Computed properties of Zr3VN4 (Pmm2)

Zr3VN4 was derived from Zr3TiN4 (Pmm2; itself made from ZrN by substitution) by replacing Ti by V.

How was it computed?
Our DFT code relaxed the cell in r2SCAN, with our DFT code's soft PAW datasets, plane waves to 500 eV, Gaussian smearing of 0.1 eV. A copy was also relaxed with PBEsol (our DFT code).

Computing times, on virtual CPUs of a shared AMD EPYC server
Method | k-points | One run
r2SCAN (our DFT code) | 13×7×7 | 78 s on 1 CPU
PBEsol (our DFT code) | 13×7×7 | 52 s on 1 CPU
mBEEF (VASP) | 13×7×7 | not given
r2SCAN+D3(BJ)-ATM (our DFT code) | 13×7×7 | 59 s on 1 CPU
HSE06 (our DFT code) | 11×6×6 | 1.8 min on 4 CPUs
PBEsol+DMFT (w2dynamics) | 12×6×6 | not given
One run is the wall time to compute the 8-atom cell from scratch, at fixed geometry with those k-points, plus any analysis of its bands, orbitals and charges, which differs between methods. DMFT's k-points and times are for primitive cells, which can have fewer atoms, and one run covers its bands and all the iterations of its loop.

The resistivity is only the part that phonons cause in a perfect, ordered crystal, by the Boltzmann equation with harmonic phonons and no thermal expansion. In tests, half of 74 compounds measured 1.1 to 2 times r2SCAN's value, or 1.2 to 2.1 times PBEsol's, in part from their defects. A quarter measured more, carbides often several times as much, and a few about a third less than was computed. With a mean free path under about 3 nm a real metal's resistivity begins to saturate. That is left out, and may be why PBEsol puts titanium's and vanadium's about 25% high. Vanadium's is 60% high in r2SCAN, which makes its coupling too strong. The mean over directions is the inverse of the mean conductivity, and is near a polycrystal's value.

Where are the atoms?
The crystal is orthorhombic (Pmm2). Its primitive cell in extended XYZ format, in Å:
8
Lattice="3.0936 0 0 0 5.432 0 0 0 5.3425" pbc="T T T"
N 0 4.106 5.3
N 0 1.326 5.3
N 1.547 4.127 2.717
N 1.547 1.305 2.717
V 0 0 3.55
Zr 1.547 0 0.889
Zr 0 2.716 1.793
Zr 1.547 2.716 4.447

What is known of its stability?
At 0 K, r2SCAN finds no imaginary vibration in a supercell of 128 atoms.

What does the calculation predict?
Property | Method and value
Formation energy (eV/atom) | r2SCAN gives −1.617, PBEsol gives −1.614
Volume per atom (Å³) | r2SCAN gives 11.22, PBEsol gives 10.96
Resistivity from phonons at 300 K (mean over directions), in μΩ cm | r2SCAN gives 63.0, PBEsol gives 40.8
Bulk modulus (GPa) | PBEsol gives 271

It has no band gap in r2SCAN, and the states at the Fermi level are mainly Zr d and V d. It has none in HSE06 either. Dynamical mean-field theory (PBEsol+DMFT in w2dynamics; U = 5.8 eV and J = 0.64 eV on V d; a static U of 6 eV on N p) describes the paramagnet at 600 K. Such results depend on U and J, and some true Mott insulators stay metals. The paramagnet is a Fermi liquid. It has a mass enhancement of 1.3 and no large unscreened d moment.